Relaxed structures: MnRhCoZn

Films of MnRhCoZn with (110) faces were cut to different thicknesses. Each has the bulk's composition, and bare surfaces. The in-plane lattice was held at the bulk's, and all atoms relaxed.

The (110) surface of MnRhCoZn (F-43m), 4.1 Å film, spin-polarized, relaxed in PBEsol:
8
Lattice="5.7819 0 0 0 4.0884 0 0 0 15.0442" pbc="T T F"
Zn 5.741 2.044 6.196
Mn 2.906 2.044 6.254
Rh 1.412 0 6.71
Co 4.396 0 6.801
Co 1.505 2.044 8.243
Rh 4.303 2.044 8.334
Mn 0.015 0 8.79
Zn 2.85 0 8.848

The (110) surface of MnRhCoZn (F-43m), 4.1 Å film, spin-polarized, relaxed in r2SCAN:
8
Lattice="5.9235 0 0 0 4.1886 0 0 0 15.0442" pbc="T T F"
Mn 2.935 2.094 6.103
Zn 0.014 2.094 6.262
Co 4.542 0 6.738
Rh 1.395 0 6.781
Co 1.58 2.094 8.306
Rh 4.357 2.094 8.263
Zn 2.975 0 8.783
Mn 5.897 0 8.941

The (110) surface of MnRhCoZn (F-43m), 6.1 Å film, spin-polarized, relaxed in PBEsol:
12
Lattice="5.7819 0 0 0 4.0884 0 0 0 17.0885" pbc="T T F"
Zn 5.723 2.044 6.266
Rh 1.398 0 6.544
Mn 2.909 2.044 6.546
Co 4.41 0 6.698
Mn 0.05 0 8.544
Zn 2.854 0 8.544
Co 1.398 2.044 8.544
Rh 4.399 2.044 8.544
Co 4.41 0 10.39
Rh 1.398 0 10.544
Mn 2.909 2.044 10.542
Zn 5.723 2.044 10.823

The (110) surface of MnRhCoZn (F-43m), 6.1 Å film, spin-polarized, relaxed in r2SCAN (doubtful):
12
Lattice="5.9235 0 0 0 4.1886 0 0 0 17.0885" pbc="T T F"
Rh 1.434 0 6.406
Mn 2.919 2.094 6.425
Zn 5.914 2.094 6.439
Co 4.496 0 6.66
Mn 0.164 0 8.544
Zn 2.866 0 8.544
Co 1.514 2.094 8.544
Rh 4.432 2.094 8.544
Co 4.496 0 10.428
Zn 5.914 2.094 10.65
Rh 1.434 0 10.683
Mn 2.919 2.094 10.663

The (110) surface of MnRhCoZn (F-43m), 8.2 Å film, spin-polarized, relaxed in PBEsol (doubtful):
16
Lattice="5.7819 0 0 0 4.0884 0 0 0 19.1327" pbc="T T F"
Zn 5.74 2.044 6.143
Mn 2.846 2.044 6.422
Rh 1.357 0 6.616
Co 4.429 0 6.753
Rh 4.394 2.044 8.38
Co 1.43 2.044 8.455
Zn 2.871 0 8.631
Mn 0.06 0 8.704
Mn 2.951 2.044 10.429
Zn 5.762 2.044 10.502
Co 4.321 0 10.678
Rh 1.503 0 10.752
Co 1.538 2.044 12.38
Rh 4.248 2.044 12.516
Mn 5.737 0 12.711
Zn 2.849 0 12.99

The (110) surface of MnRhCoZn (F-43m), 8.2 Å film, spin-polarized, relaxed in r2SCAN (doubtful):
16
Lattice="5.9235 0 0 0 4.1886 0 0 0 19.1327" pbc="T T F"
Zn 0.014 2.094 6.309
Mn 2.893 2.094 6.273
Rh 1.427 0 6.512
Co 4.497 0 6.619
Rh 4.439 2.094 8.355
Co 1.504 2.094 8.468
Mn 0.076 0 8.644
Zn 2.922 0 8.622
Mn 3.038 2.094 10.489
Zn 5.883 2.094 10.511
Co 4.465 0 10.665
Rh 1.477 0 10.777
Co 1.535 2.094 12.513
Rh 4.389 2.094 12.621
Zn 2.976 0 12.824
Mn 5.854 0 12.86
